Monoclinic PbCdSe2 from first principles

PbCdSe2 was modelled from PbHgTe2 (C2/m; itself made from PbTe by substitution) by replacing Te by Se, then replacing Hg by Cd.

Method
We optimised the atoms and lattice with plane-wave r2SCAN in VASP, keeping the symmetry. We then ran the hybrid HSE06 (VASP) on the result. For comparison we relaxed it with PBEsol (VASP).

Computing times, on virtual CPUs of a shared AMD EPYC server
Method | k-points | One run
r2SCAN (VASP) | 10×10×6 | not given
r2SCAN (GPAW) | 10×10×6 | 18 min on 8 CPUs
PBEsol (VASP) | 10×10×6 | not given
OFR2 (VASP) | 10×10×6 | not given
HSE06 (VASP) | 5×5×3 | not given
One run is the wall time to compute the 8-atom cell from scratch, at fixed geometry with those k-points, plus any analysis of its bands, orbitals and charges, which differs between methods.

A machine-learned potential finds that this structure, once disturbed, distorts and gains at least 13 meV per atom. Spin-orbit coupling is left out of the properties listed below, though the crystal holds Pb.

Structure
data_PbCdSe2
_symmetry_space_group_name_H-M 'C2/m'
_symmetry_Int_Tables_number 12
_cell_length_a 13.864
_cell_length_b 4.19
_cell_length_c 7.312
_cell_angle_alpha 90
_cell_angle_beta 99.87
_cell_angle_gamma 90
loop_
_atom_site_label
_atom_site_fract_x
_atom_site_fract_y
_atom_site_fract_z
Se1 0.2586 0 0.2248
Se2 0 0.5 0
Se3 0 0 0.5
Cd1 0.8763 0 0.1209
Pb1 0.3711 0 0.6267

Stability
At 0 K, the machine-learned potential PET-MAD-S 1.6 finds it unstable, with imaginary vibration in a supercell of 64 atoms (down to 26i cm⁻¹).

Properties
Property | Method and value
Band gap (eV) | r2SCAN gives 0.43, HSE06 gives 0.64, PBEsol gives 0.00
Formation energy (eV/atom) | r2SCAN gives −0.646, PBEsol gives −0.492
Volume per atom (Å³) | r2SCAN gives 26.16, PBEsol gives 25.27
Harmonic-mean electron mass (m_e) | r2SCAN gives 0.148

In r2SCAN the gap is indirect; the valence edge is mainly Se p and Pb s; the conduction edge is mainly Cd s and Pb p.